Crystal record: Fe4CoGa (P4/mmm)

The starting structure is a calculated one from the Alexandria database (agm005746058).

r2SCAN: meta-GGA DFT (our DFT code), gave the structure
HSE06: hybrid DFT (our DFT code), at the r2SCAN geometry
PBEsol: plane-wave DFT (our DFT code), relaxed for itself
PET-OMat-S: machine-learned potential, relaxed for itself

Computing times, on virtual CPUs of a shared AMD EPYC server
Method | k-points | One run
r2SCAN (our DFT code) | 13×13×5 | 75 s on 1 CPU
r2SCAN (VASP) | 13×13×5 | not given
PBEsol (our DFT code) | 13×13×5 | 51 s on 1 CPU
r2SCAN (our DFT code, second run) | 13×13×5 | 42 s on 1 CPU
HSE06 (our DFT code) | 12×12×5 | 60 s on 12 CPUs
HSE12s (our DFT code) | 12×12×5 | 53 s on 12 CPUs
PET-OMat-S | n/a | under 1 s on 1 CPU
PBEsol+DMFT (w2dynamics) | 12×12×4 | not given
One run is the wall time to compute the 6-atom cell from scratch, at fixed geometry with those k-points, plus any analysis of its bands, orbitals and charges, which differs between methods. DMFT's k-points and times are for primitive cells, which can have fewer atoms, and one run covers its bands and all the iterations of its loop.

r2SCAN tends to overstate a metal's moments. HSE06 tends to make a metal's bands too wide and its moments too large, so a GGA is often nearer to measurement. The density of states is a broadened average over interpolated bands, and can be 20% or more from the value at the Fermi level itself. Bulk Fe4CoGa was computed with parallel spins. At its relaxed geometry under PBEsol, the lower of two antiparallel starts ends within 15 meV per magnetic atom, so the true order is left open.

{"space_group": "P4/mmm (No. 123)", "abc_angstrom": [2.955, 2.955, 8.191], "angles": [90, 90, 90], "sites": [["Fe", "2g", 0, 0, 0.33], ["Fe", "2h", 0.5, 0.5, 0.1653], ["Co", "1a", 0, 0, 0], ["Ga", "1d", 0.5, 0.5, 0.5]]}

Property | r2SCAN | HSE06 | PBEsol | PET-OMat-S
Formation energy (eV/atom) | −0.084 | n/a | −0.051 | −0.050
Spin moment per atom (μB) | 2.04 | 2.19 | 1.69 | n/a
Volume per atom (Å³) | 11.92 | n/a | 11.27 | 11.81
Bulk modulus (GPa) | n/a | n/a | 187 | 135
Density of states at E_F (states/eV per atom) | 0.56 | 0.36 | 1.02 | n/a
Shear modulus (GPa) | n/a | n/a | 78 | 67
Debye temperature from elasticity (K) | n/a | n/a | 447 | 417
Highest phonon at Γ (cm⁻¹) | n/a | n/a | 293 | 280

It has no band gap in r2SCAN, and the states at the Fermi level are mainly Fe d. It has none in HSE06 or HSE12s either. Dynamical mean-field theory (PBEsol+DMFT in w2dynamics; U = 7.3 eV and J = 0.88 eV on Co d; U = 6.6 eV and J = 0.82 eV on Fe d) describes the paramagnet at 600 K. Such results depend on U and J. The paramagnet is a bad metal, in which d electrons of Fe scatter too strongly to form quasiparticles, so it has no mass enhancement. It has unscreened d moments of up to 2.3 μB.

At 0 K, PBEsol finds no imaginary vibration at the zone centre.